Magnetic moments of Zr2Mn3Fe9As7 (P-6)

The starting structure is that of Zr2Fe12P7 (P-6), with the Fe on one of its sites replaced by Mn, and P replaced by As.

Method
VASP relaxed the atoms and the lattice in PBE, with PBE PAW potentials (Mn_pv, Fe_pv, As, Zr_sv), a 520 eV cutoff, Gaussian smearing of 0.1 eV and 3×3×7 k-points along the computed cell's own vectors. The spins are collinear and spin–orbit coupling is left out, so no moment has an orbital part. An atom's moment is the part within a sphere round it, so the atoms' moments needn't add up to the cell's. In a test, such moments on V to Ni lay typically 0.2 to 0.4 μB from measured ordered moments. In a test, a search of spin orders like the one below ended with antiparallel spins for three in four known antiferromagnets, and with parallel ones for seven in eight ferromagnets.

Computing times, on virtual CPUs of a shared server
Method | k-points | Work | Runs | Total CPU time
PBE (VASP) | 3×3×7 | 1 cell of 21 atoms, relaxed | 7 | 12 h
A total includes any relaxation, mostly from another method's geometry, and further runs for band edges, spin states, other properties or references, whose cells and meshes can differ.

The PBE formation energy is against the pure elements, each relaxed by the same method, and has no fitted corrections. In a test on known compounds, such values lay typically 0.05 eV per atom from measured enthalpies, and over 0.18 in one case of ten. It doesn't show whether the crystal is stable against other compounds.

Structure
The crystal is hexagonal (P-6). Its 21-atom cell in extended XYZ format, in Å:
21
Lattice="9.3772 0 0 -4.6886 8.1209 0 0 0 3.7165" pbc="T T T"
Mn 6.282 0.727 1.858
Mn 2.177 2.317 1.858
Mn 5.607 5.077 1.858
Fe 3.932 5.793 0
Fe 7.739 1.819 0
Fe 2.394 0.509 0
Fe 0.198 7.701 0
Fe 1.881 4.099 0
Fe -2.08 4.442 0
Fe 1.591 6.202 1.858
Fe -0.114 3.642 1.858
Fe -1.478 6.398 1.858
As 2.559 7.633 0
As 0.642 2.088 0
As -3.202 6.521 0
As 3.877 0.63 1.858
As 3.295 4.448 1.858
As 6.893 3.043 1.858
As 0 5.414 0
Zr 4.689 2.707 0
Zr 0 0 1.858

Spin moments in μB, in the same order of atoms:
PBE: 2.13 2.13 2.13 1.11 1.11 1.11 0.76 0.76 0.76 2.09 2.09 2.09 −0.05 −0.05 −0.05 −0.06 −0.06 −0.06 −0.08 −0.18 −0.09

Results
Property | Method and value
Net spin moment of the 21-atom cell | PBE gives 17.30 μB
Formation energy | PBE gives −0.300 eV/atom
Volume | PBE gives 13.48 Å³ per atom

In PBE the state given has parallel spins, and no gap or one of under 0.1 eV. Its spins started with sizes of 4 μB on Mn and 3 μB on Fe. The crystal was first relaxed from a start with parallel spins, and two other patterns of signs were then tried at that geometry. The first state is the one given. The nearest other had antiparallel spins that don't cancel, with a net moment of 3.75 μB for this cell, and lay 20 meV per atom of Fe or Mn above it. An order that wasn't tried may lie lower. The relaxation kept the symmetry of the atoms and their starting spins. Any distortions of under 0.02 Å were then averaged out.